Relaxed structures: TiCoSi

Films of TiCoSi with (10-10) faces were cut to different thicknesses. Each has the bulk's composition, and bare surfaces. Indices refer to the conventional cell of the ordered crystal (P-62m). The in-plane lattice was held at the bulk's, and all atoms relaxed.

The (10-10) surface of TiCoSi (P-62m), 10.3 Å film, relaxed in PBEsol (VASP):
18
Lattice="3.6823 0 0 0 5.9546 0 0 0 22.639" pbc="T T F"
Ti 1.841 1.899 6.709
Si 0 0.013 6.795
Co 0 3.725 7.608
Ti 1.841 5.555 8.567
Co 0 1.51 8.669
Si 1.841 2.98 8.931
Co 0 3.64 10.084
Si 0 5.9 10.358
Ti 1.841 1.574 11.082
Ti 1.841 4.551 11.557
Si 0 2.923 12.281
Co 0 0.663 12.555
Si 1.841 0.002 13.708
Co 0 4.487 13.97
Ti 1.841 2.578 14.072
Co 0 0.747 15.031
Si 0 2.99 15.844
Ti 1.841 4.876 15.93
